Crystal record: Ti2RhPtZn2 (P-6m2)

Ti2RhPtZn2 was modelled from Ti2RhPtGa2 (P-6m2) by replacing Ga by Al, then replacing Al by Zn.

We optimised the atoms and lattice with plane-wave PBEsol in our DFT code, keeping the symmetry. For comparison we relaxed it with the hybrid HSE06 (our DFT code), the machine-learned potential PET-OMat-S and rev-vdW-DF2 (VASP).

Computing times, on virtual CPUs of a shared AMD EPYC server
Method | k-points | One run
PBEsol (our DFT code) | 10×10×7 | 46 s on 1 CPU
rev-vdW-DF2 (VASP) | 10×10×7 | not given
r2SCAN (our DFT code) | 10×10×7 | 37 s on 1 CPU
OFR2 (VASP) | 10×10×7 | not given
HSE06 (our DFT code) | 8×8×6 | 2.5 min on 4 CPUs
PET-OMat-S | n/a | under 1 s on 1 CPU
One run is the wall time to compute the 6-atom cell from scratch, at fixed geometry with those k-points, plus any analysis of its bands, orbitals and charges, which differs between methods.

HSE06 tends to make a metal's bands too wide and its moments too large, so a GGA is often nearer to measurement. The density of states is a broadened average over interpolated bands, and can be 20% or more from the value at the Fermi level itself.

The crystal is hexagonal, P-6m2 (No. 187), with a = 4.356 Å, c = 5.220 Å. Its sites are Ti 2g (0, 0, 0.246); Zn 1d (1/3, 2/3, 1/2), 1e (2/3, 1/3, 0); Rh 1c (1/3, 2/3, 0); Pt 1f (2/3, 1/3, 1/2).

Formation energy (eV/atom): PBEsol gives −0.600, HSE06 gives −0.657, PET-OMat-S gives −0.576, rev-vdW-DF2 gives −0.584
Volume per atom (Å³): PBEsol gives 14.30, HSE06 gives 14.60, PET-OMat-S gives 14.92, rev-vdW-DF2 gives 14.63
Bulk modulus (GPa): PBEsol gives 178, HSE06 gives 171, PET-OMat-S gives 151
Density of states at E_F (states/eV per atom): PBEsol gives 0.85, HSE06 gives 0.61, rev-vdW-DF2 gives 0.88
Shear modulus (GPa): PBEsol gives 51, HSE06 gives 43, PET-OMat-S gives 36
Debye temperature from elasticity (K): PBEsol gives 311, HSE06 gives 287, PET-OMat-S gives 263
Highest phonon at Γ (cm⁻¹): PBEsol gives 288, HSE06 gives 278, PET-OMat-S gives 275

It has no band gap in PBEsol, and the states at the Fermi level are mainly Ti d. It has none in HSE06 either.

At 0 K, PBEsol finds it unstable, with imaginary vibration at the zone centre (down to 42i cm⁻¹).